Relaxed structures: Ge

The amount of N in strained Ge was varied, by putting it in place of one Ge atom in cells of 36, 16 and 4 atoms. In each cell the atoms and the lattice normal to the strained plane relaxed.

Ge (P63/mmc), under -2% of biaxial strain in the (0001) plane, relaxed in PBE (GPAW):
{"group": "P6_3/mmc", "cell": {"a": 3.983, "c": 6.739}, "sites": [["Ge", "4f", "1/3", "2/3", 0.5645]]}

N substituting for Ge in Ge (P63/mmc), under -2% of biaxial strain in the (0001) plane, 2.78% N, relaxed in PBE (GPAW):
{"group": "R3m", "cell": {"a": 11.949, "c": 19.904}, "sites": [["Ge", "3a", 0, 0, 0.131], ["Ge", "3a", 0, 0, 0.2551], ["Ge", "3a", 0, 0, 0.4655], ["Ge", "3a", 0, 0, 0.5891], ["Ge", "3a", 0, 0, 0.9068], ["Ge", "9b", 0.097, 0.194, 0.7646], ["Ge", "9b", 0.1087, 0.2174, 0.6379], ["Ge", "9b", 0.1094, 0.2188, 0.9602], ["Ge", "9b", 0.11, 0.22, 0.0863], ["Ge", "9b", 0.1106, 0.2212, 0.2992], ["Ge", "9b", 0.1109, 0.2217, 0.4232], ["Ge", "18c", 0.0035, 0.3366, 0.2574], ["Ge", "18c", 0.0037, 0.3369, 0.4657], ["N", "3a", 0, 0, 0.8001]]}

N substituting for Ge in Ge (P63/mmc), under -2% of biaxial strain in the (0001) plane, 6.25% N, relaxed in PBE (GPAW):
16
Lattice="-3.983 0.0036 -6.5102 3.983 0.0036 -6.5102 3.983 -6.8987 0.0039" pbc="T T T"
Ge 1.991 -5.743 -10.207
Ge -0.059 -2.301 -10.122
Ge 1.991 -1.133 -9.482
Ge 4.002 -4.642 -9.375
Ge 1.991 -1.113 -6.995
Ge 0.178 -4.72 -6.839
Ge 3.805 -4.72 -6.839
Ge -1.991 -0.898 -6.717
N 1.991 -5.757 -6.093
Ge 5.974 -5.74 -6.125
Ge 0.034 -2.291 -6.092
Ge 3.949 -2.291 -6.092
Ge 1.991 -5.755 -3.978
Ge 0.059 -2.305 -3.612
Ge 3.964 -4.646 -2.865
Ge 1.991 -1.078 -2.7

N substituting for Ge in Ge (P63/mmc), under -2% of biaxial strain in the (0001) plane, 25% N, spin-polarized, relaxed in PBE (GPAW):
4
Lattice="3.983 0 0 -1.9915 3.4494 0 0 0 5.6871" pbc="T T T"
N 1.991 1.15 0.325
Ge 1.991 1.15 2.26
Ge 0 2.3 3.118
Ge 0 2.3 5.672
